Relaxed structures: MnFe2Pd2Ni7

Biaxial strain was applied to MnFe2Pd2Ni7 in the (001) plane. Positive strain is tensile. The atoms and the rest of the lattice relaxed, so that the only stress is the imposed one.

MnFe2Pd2Ni7 (P4mm), -1% biaxial strain in the (001) plane, spin-polarized, relaxed in PBEsol (VASP):
{"group": "P4mm", "cell": {"a": 3.562, "c": 10.778}, "sites": [["Fe", "1a", 0, 0, 0.6693], ["Fe", "1a", 0, 0, 0.9999], ["Mn", "1a", 0, 0, 0.3293], ["Ni", "1b", 0.5, 0.5, 0.9988], ["Ni", "2c", 0, 0.5, 0.1547], ["Ni", "2c", 0, 0.5, 0.5035], ["Ni", "2c", 0, 0.5, 0.8423], ["Pd", "1b", 0.5, 0.5, 0.3293], ["Pd", "1b", 0.5, 0.5, 0.6725]]}

MnFe2Pd2Ni7 (P4mm), +1% biaxial strain in the (001) plane, spin-polarized, relaxed in PBEsol (VASP):
{"group": "P4mm", "cell": {"a": 3.634, "c": 10.523}, "sites": [["Fe", "1a", 0, 0, 0.6695], ["Fe", "1a", 0, 0, 0.9999], ["Mn", "1a", 0, 0, 0.3292], ["Ni", "1b", 0.5, 0.5, 0.9988], ["Ni", "2c", 0, 0.5, 0.1541], ["Ni", "2c", 0, 0.5, 0.5037], ["Ni", "2c", 0, 0.5, 0.8426], ["Pd", "1b", 0.5, 0.5, 0.3292], ["Pd", "1b", 0.5, 0.5, 0.6726]]}

MnFe2Pd2Ni7 (P4mm), +2% biaxial strain in the (001) plane, spin-polarized, relaxed in PBEsol (VASP):
{"group": "P4mm", "cell": {"a": 3.67, "c": 10.392}, "sites": [["Fe", "1a", 0, 0, 0.6696], ["Fe", "1a", 0, 0, 0.9999], ["Mn", "1a", 0, 0, 0.329], ["Ni", "1b", 0.5, 0.5, 0.9988], ["Ni", "2c", 0, 0.5, 0.1538], ["Ni", "2c", 0, 0.5, 0.5039], ["Ni", "2c", 0, 0.5, 0.8428], ["Pd", "1b", 0.5, 0.5, 0.3291], ["Pd", "1b", 0.5, 0.5, 0.6727]]}

MnFe2Pd2Ni7 (P4mm), +2% biaxial strain in the (001) plane, other dimensions held, spin-polarized, relaxed in PBEsol (VASP):
{"group": "P4mm", "cell": {"a": 3.67, "c": 10.652}, "sites": [["Fe", "1a", 0, 0, 0.6692], ["Fe", "1a", 0, 0, 0.9999], ["Mn", "1a", 0, 0, 0.3291], ["Ni", "1b", 0.5, 0.5, 0.9987], ["Ni", "2c", 0, 0.5, 0.1537], ["Ni", "2c", 0, 0.5, 0.5042], ["Ni", "2c", 0, 0.5, 0.8427], ["Pd", "1b", 0.5, 0.5, 0.3292], ["Pd", "1b", 0.5, 0.5, 0.6727]]}
